Relaxed structures: BiSbSeTe2

In BiSbSeTe2, every Sb atom was replaced by Sc, Ga or As. Each began in the structure of BiSbSeTe2, and the atoms and the lattice relaxed within its symmetry.

BiSbSeTe2 (R-3m), relaxed in r2SCAN+rVV10 (our DFT code):
{"group": "R-3m", "cell": {"a": 4.253, "c": 61.222}, "sites": [["Bi", "6c", 0, 0, 0.0544], ["Sb", "6c", 0, 0, 0.4471], ["Se", "6c", 0, 0, 0.2484], ["Te", "6c", 0, 0, 0.1416], ["Te", "6c", 0, 0, 0.3586]]}

BiSbSeTe2 (R-3m), relaxed in rVV10 (our DFT code):
{"group": "R-3m", "cell": {"a": 4.345, "c": 60.832}, "sites": [["Bi", "6c", 0, 0, 0.0536], ["Sb", "6c", 0, 0, 0.4478], ["Se", "6c", 0, 0, 0.2485], ["Te", "6c", 0, 0, 0.1429], ["Te", "6c", 0, 0, 0.3572]]}

BiSbSeTe2 (R-3m), relaxed in SCAN+rVV10 (VASP):
{"group": "R-3m", "cell": {"a": 4.253, "c": 60.612}, "sites": [["Bi", "6c", 0, 0, 0.054], ["Sb", "6c", 0, 0, 0.4472], ["Se", "6c", 0, 0, 0.2486], ["Te", "6c", 0, 0, 0.1422], ["Te", "6c", 0, 0, 0.3578]]}

BiSbSeTe2 (R-3m), relaxed in LDA (CP2K):
{"group": "R-3m", "cell": {"a": 4.23, "c": 58.741}, "sites": [["Bi", "6c", 0, 0, 0.0537], ["Sb", "6c", 0, 0, 0.4476], ["Se", "6c", 0, 0, 0.2485], ["Te", "6c", 0, 0, 0.1434], ["Te", "6c", 0, 0, 0.3567]]}

BiScSeTe2 (R-3m), relaxed in LDA (CP2K):
{"group": "R-3m", "cell": {"a": 4.098, "c": 59.538}, "sites": [["Bi", "6c", 0, 0, 0.0554], ["Sc", "6c", 0, 0, 0.4481], ["Se", "6c", 0, 0, 0.2448], ["Te", "6c", 0, 0, 0.1403], ["Te", "6c", 0, 0, 0.3583]]}

BiGaSeTe2 (R-3m), unstable to distortion according to a learned potential, relaxed in rVV10 (our DFT code):
{"group": "R-3m", "cell": {"a": 4.223, "c": 59.035}, "sites": [["Bi", "6c", 0, 0, 0.0567], ["Ga", "6c", 0, 0, 0.4519], ["Se", "6c", 0, 0, 0.2439], ["Te", "6c", 0, 0, 0.1417], ["Te", "6c", 0, 0, 0.3584]]}

BiGaSeTe2 (R-3m), unstable to distortion according to a learned potential, relaxed in LDA (CP2K):
{"group": "R-3m", "cell": {"a": 4.083, "c": 57.546}, "sites": [["Bi", "6c", 0, 0, 0.0568], ["Ga", "6c", 0, 0, 0.4512], ["Se", "6c", 0, 0, 0.2436], ["Te", "6c", 0, 0, 0.1413], ["Te", "6c", 0, 0, 0.3579]]}

BiAsSeTe2 (R-3m), relaxed in rVV10 (our DFT code):
{"group": "R-3m", "cell": {"a": 4.231, "c": 59.66}, "sites": [["As", "6c", 0, 0, 0.45], ["Bi", "6c", 0, 0, 0.0563], ["Se", "6c", 0, 0, 0.2446], ["Te", "6c", 0, 0, 0.1427], ["Te", "6c", 0, 0, 0.3582]]}

BiAsSeTe2 (R-3m), relaxed in SCAN+rVV10 (VASP):
{"group": "R-3m", "cell": {"a": 4.119, "c": 59.871}, "sites": [["As", "6c", 0, 0, 0.449], ["Bi", "6c", 0, 0, 0.0569], ["Se", "6c", 0, 0, 0.2443], ["Te", "6c", 0, 0, 0.1412], ["Te", "6c", 0, 0, 0.3592]]}

BiAsSeTe2 (R-3m), relaxed in LDA (CP2K):
{"group": "R-3m", "cell": {"a": 4.107, "c": 57.871}, "sites": [["As", "6c", 0, 0, 0.4494], ["Bi", "6c", 0, 0, 0.0564], ["Se", "6c", 0, 0, 0.2444], ["Te", "6c", 0, 0, 0.1426], ["Te", "6c", 0, 0, 0.3578]]}

BiAsSeTe2 (R-3m), held on the lattice of BiSbSeTe2, relaxed in r2SCAN+rVV10 (our DFT code) (doubtful: two programs disagree under rVV10):
{"group": "R-3m", "cell": {"a": 4.252, "c": 61.243}, "sites": [["As", "6c", 0, 0, 0.4488], ["Bi", "6c", 0, 0, 0.0585], ["Se", "6c", 0, 0, 0.2442], ["Te", "6c", 0, 0, 0.1399], ["Te", "6c", 0, 0, 0.3624]]}

BiAsSeTe2 (R-3m), held on the lattice of BiSbSeTe2, relaxed in rVV10 (our DFT code) (doubtful: two programs disagree under rVV10):
{"group": "R-3m", "cell": {"a": 4.347, "c": 60.651}, "sites": [["As", "6c", 0, 0, 0.4499], ["Bi", "6c", 0, 0, 0.0574], ["Se", "6c", 0, 0, 0.2443], ["Te", "6c", 0, 0, 0.1416], ["Te", "6c", 0, 0, 0.3605]]}

BiAsSeTe2 (R-3m), held on the lattice of BiSbSeTe2, relaxed in LDA (CP2K):
{"group": "R-3m", "cell": {"a": 4.23, "c": 58.727}, "sites": [["As", "6c", 0, 0, 0.4494], ["Bi", "6c", 0, 0, 0.0579], ["Se", "6c", 0, 0, 0.2438], ["Te", "6c", 0, 0, 0.1416], ["Te", "6c", 0, 0, 0.3605]]}
